Monoclinic ZrNbW2C2 from first principles

This crystal was modelled from TaNbW2C2 (Pm; itself made from Ta2C by substitution) by replacing Ta by Zr.

Method
The DFT code relaxed the cell in r2SCAN, with the DFT code's soft PAW datasets, plane waves to 500 eV, Gaussian smearing of 0.1 eV. A copy was also relaxed with PBEsol.

Computing times, on virtual CPUs of a shared AMD EPYC server
Method | k-points | One run
r2SCAN | 9×13×8 | 2.5 min on 1 CPU
PBEsol | 9×13×8 | 91 s on 1 CPU
r2SCAN+rVV10 | 9×13×8 | 3 min on 2 CPUs
HSE06 | 7×11×7 | 1.9 min on 4 CPUs
HISS | 7×11×7 | 1.9 min on 4 CPUs
PBEsol+DMFT (w2dynamics) | 12×8×6 | not given
One run is the wall time to compute the 6-atom cell from scratch, at fixed geometry with those k-points, plus any analysis of its bands, orbitals and charges, which differs between methods. DMFT's k-points and times are for primitive cells, which can have fewer atoms, and one run covers its bands and all the iterations of its loop.

The formation energy's elemental references include diamond-cubic C. The plasma energy is the unscreened one, from the bands' slopes on the Fermi surface, which was sampled on a fine grid of its own, and not on the k-mesh. It is not the plasmon's energy, which is shifted by transitions between bands. Among metals that have been measured, Drude fits to optical data mostly come within 10% of such values for simple and noble metals. They are up to about 40% lower for transition metals and their compounds, and lower still for strongly correlated ones. The mean over directions is a root mean square. Spin-orbit coupling can matter with W: in tests on metals with 5d elements, it lowered the plasma energy by 5% typically and 17% at most. The resistivity is only the part that phonons cause in a perfect, ordered crystal, by the Boltzmann equation with harmonic phonons and no thermal expansion. In tests, half of 74 compounds measured 1.1 to 2 times r2SCAN's value, or 1.2 to 2.1 times PBEsol's, in part from their defects. A quarter measured more, carbides often several times as much, and a few about a third less than was computed. Spin-orbit coupling is left out, and can matter with W: in tests with Ta, W, Re, Ir and Pt, leaving it out put the resistivity 4 to 36% low. The mean over directions is the inverse of the mean conductivity, and is near a polycrystal's value.

Structure
data_ZrNbW2C2
_symmetry_space_group_name_H-M 'Pm'
_symmetry_Int_Tables_number 6
_cell_length_a 4.912
_cell_length_b 3.135
_cell_length_c 5.383
_cell_angle_alpha 90
_cell_angle_beta 91.17
_cell_angle_gamma 90
loop_
_atom_site_label
_atom_site_fract_x
_atom_site_fract_y
_atom_site_fract_z
C1 0.9976 0.5 0.0045
C2 0.9924 0 0.4964
Nb1 0.7327 0.5 0.3199
Zr1 0.2741 0.5 0.6766
W1 0.2311 0 0.1783
W2 0.7722 0 0.8243

Properties
Property | Method and value
Formation energy (eV/atom) | r2SCAN gives −0.397, PBEsol gives −0.385
Volume per atom (Å³) | r2SCAN gives 13.81, PBEsol gives 13.55
Resistivity from phonons at 300 K (mean over directions), in μΩ cm | r2SCAN gives 31.4, PBEsol gives 26.4
Drude plasma energy (mean over directions), in eV | r2SCAN gives 3.87, PBEsol gives 3.81

It has no band gap in r2SCAN, and the states at the Fermi level are mainly W d and Nb d. It has none in HSE06 or HISS either. Dynamical mean-field theory (PBEsol+DMFT in w2dynamics; U = 3 eV and J = 0.48 eV on Nb d) describes the paramagnet at 600 K. Such results depend on U and J. The paramagnet is a Fermi liquid. It has a mass enhancement of 1.0 and no large unscreened d moment.

Stability
At 0 K, r2SCAN finds no imaginary vibration in a supercell of 144 atoms.